Crystal record: CaNi2SbBi (P4/nmm)

The starting structure is that of SrCu2Sb2 (P4/nmm), with Cu replaced by Ni, Sr replaced by Ca, and the Sb on one of its sites replaced by Bi.

VASP relaxed the atoms and the lattice in PBE, with PBE PAW potentials (Ca_pv, Ni_pv, Sb, Bi), a 520 eV cutoff, Gaussian smearing of 0.1 eV and 6×6×3 k-points along the computed cell's own vectors. The spins are collinear and spin–orbit coupling is left out, so no moment has an orbital part. An atom's moment is the part within a sphere round it, so the atoms' moments needn't add up to the cell's.

Computing times, on virtual CPUs of a shared server
Method | k-points | Work | Runs | Total CPU time
PBE (VASP) | 6×6×3 | 1 cell of 10 atoms, relaxed | 6 | 2 h
A total includes any relaxation, mostly from another method's geometry, and further runs for band edges, spin states, other properties or references, whose cells and meshes can differ.

The PBE formation energy is against the pure elements, each relaxed by the same method, and has no fitted corrections. In a test on known compounds, such values lay typically 0.05 eV per atom from measured enthalpies, and over 0.18 in one case of ten. It doesn't show whether the crystal is stable against other compounds.

Net spin moment of the 10-atom cell: PBE gives 0.00 μB
Formation energy: PBE gives −0.388 eV/atom
Volume: PBE gives 21.23 Å³ per atom

In PBE the state given has no atom with a moment of 0.1 μB or more, and no gap or one of under 0.1 eV. Its spins started with sizes of 1.5 μB on Ni. The crystal was first relaxed from a start with parallel spins, and two other patterns of signs were then tried at that geometry. Both ended with much the same moments as the first. An order that wasn't tried may lie lower. The relaxation kept the symmetry of the atoms and their starting spins. Any distortions of under 0.02 Å were then averaged out.

The crystal is tetragonal, P4/nmm (No. 129, origin choice 1), with a = 4.543 Å, c = 10.288 Å. These and the sites are of the conventional cell, and the computed one has 10 atoms.

Element | Site | Position | Spin moment in PBE (μB)
Ca | 2c | 1/2, 0, 0.2249 | 0.00
Ni | 2c | 0, 1/2, 0.3598 | 0.00
Ni | 2a | 0, 0, 0 | 0.00
Sb | 2c | 0, 1/2, 0.1202 | 0.00
Bi | 2b | 0, 0, 1/2 | 0.00